Relaxed structures: TiAu4Zn3

The Ti and Zn atoms of TiAu4Zn3 were arranged in different patterns on the sites that they share. All patterns used one cell of 16 atoms with 8 of these sites, and the atoms and the lattice relaxed.

TiAu4Zn3 (P4/mmm), relaxed in PBEsol (VASP):
{"group": "P4/mmm", "cell": {"a": 4.475, "c": 6.262}, "sites": [["Au", "4i", 0, 0.5, 0.2502], ["Ti", "1a", 0, 0, 0], ["Zn", "1b", 0, 0, 0.5], ["Zn", "1c", 0.5, 0.5, 0], ["Zn", "1d", 0.5, 0.5, 0.5]]}

TiAu4Zn3 (P4/mmm), relaxed in SG4 (VASP):
{"group": "P4/mmm", "cell": {"a": 4.5, "c": 6.178}, "sites": [["Au", "4i", 0, 0.5, 0.2499], ["Ti", "1a", 0, 0, 0], ["Zn", "1b", 0, 0, 0.5], ["Zn", "1c", 0.5, 0.5, 0], ["Zn", "1d", 0.5, 0.5, 0.5]]}

TiAu4Zn3 (I41/amd), relaxed in SG4 (VASP):
{"group": "I4_1/amd", "origin": 2, "cell": {"a": 6.184, "c": 13.093}, "sites": [["Au", "16f", 0.2469, 0, 0], ["Ti", "4b", 0, 0.25, 0.375], ["Zn", "4a", 0, 0.25, 0.875], ["Zn", "8e", 0, 0.25, 0.1286]]}

TiAu4Zn3 (Cmmm), relaxed in PBEsol (VASP):
{"group": "Cmmm", "cell": {"a": 6.823, "b": 12.74, "c": 2.877}, "sites": [["Au", "8q", 0.2346, 0.3744, 0.5], ["Ti", "2a", 0, 0, 0], ["Zn", "2b", 0, 0.5, 0], ["Zn", "4i", 0, 0.2368, 0]]}
